ScNi2Al10 (Cmcm)

The starting structure is that of LuOs2Al10 (Cmcm), with Os replaced by Ni, and Lu replaced by Sc.

VASP relaxed the atoms and the lattice in PBE, with PBE PAW potentials (Al, Sc_sv, Ni_pv), a 520 eV cutoff, Gaussian smearing of 0.1 eV and 4×4×3 k-points along the computed cell's own vectors. The spins are collinear and spin–orbit coupling is left out, so no moment has an orbital part. An atom's moment is the part within a sphere round it, so the atoms' moments needn't add up to the cell's.

Computing times, on virtual CPUs of a shared Intel Xeon server
Method | k-points | Work | Runs | Total CPU time
PBE (VASP) | 4×4×3 | 1 cell of 26 atoms, relaxed | 8 | 2.7 h
A total includes any relaxation, mostly from another method's geometry, and further runs for band edges, spin states, other properties or references, whose cells and meshes can differ.

The PBE formation energy is against the pure elements, each relaxed by the same method, and has no fitted corrections. In a test on known compounds, such values lay typically 0.05 eV per atom from measured enthalpies, and over 0.18 in one case of ten. It doesn't show whether the crystal is stable against other compounds.

The crystal is orthorhombic (Cmcm). Its 26-atom cell in fractional coordinates:
a, b, c = 6.689, 6.689, 9.077 Å; α, β, γ = 90°, 90°, 96.51°
Al 0.5265 0.7701 0.75
Al 0.7701 0.5265 0.25
Al 0.4735 0.2299 0.25
Al 0.2299 0.4735 0.75
Al 0.6223 0.3777 0.9415
Al 0.3777 0.6223 0.0585
Al 0.6223 0.3777 0.5585
Al 0.3777 0.6223 0.4415
Al 0.4082 0.1326 0.75
Al 0.1326 0.4082 0.25
Al 0.5918 0.8674 0.25
Al 0.8674 0.5918 0.75
Al 0.8469 0.1531 0.4011
Al 0.1531 0.8469 0.5989
Al 0.8469 0.1531 0.0989
Al 0.1531 0.8469 0.9011
Al 0.7782 0.7782 0
Al 0.7782 0.7782 0.5
Al 0.2218 0.2218 0
Al 0.2218 0.2218 0.5
Sc 0.8772 0.1228 0.75
Sc 0.1228 0.8772 0.25
Ni 0.5 0 0
Ni 0 0.5 0
Ni 0.5 0 0.5
Ni 0 0.5 0.5

Spin moments in μB, in the same order of atoms:
PBE: 0.00 0.00 0.00 0.00 0.00 0.00 0.00 0.00 0.00 0.00 0.00 0.00 0.00 0.00 0.00 0.00 0.00 0.00 0.00 0.00 0.00 0.00 0.00 0.00 0.00 0.00

Net spin moment of the 26-atom cell: PBE gives 0.00 μB
Formation energy: PBE gives −0.294 eV/atom
Volume: PBE gives 15.52 Å³ per atom

In PBE the state given has no atom with a moment of 0.1 μB or more, and no gap or one of under 0.1 eV. Its spins started with sizes of 1.5 μB on Ni. The crystal was first relaxed from a start with parallel spins, and two other patterns of signs were then tried at that geometry. Both ended with much the same moments as the first. An order that wasn't tried may lie lower. The relaxation kept the symmetry of the atoms and their starting spins. Any distortions of under 0.02 Å were then averaged out.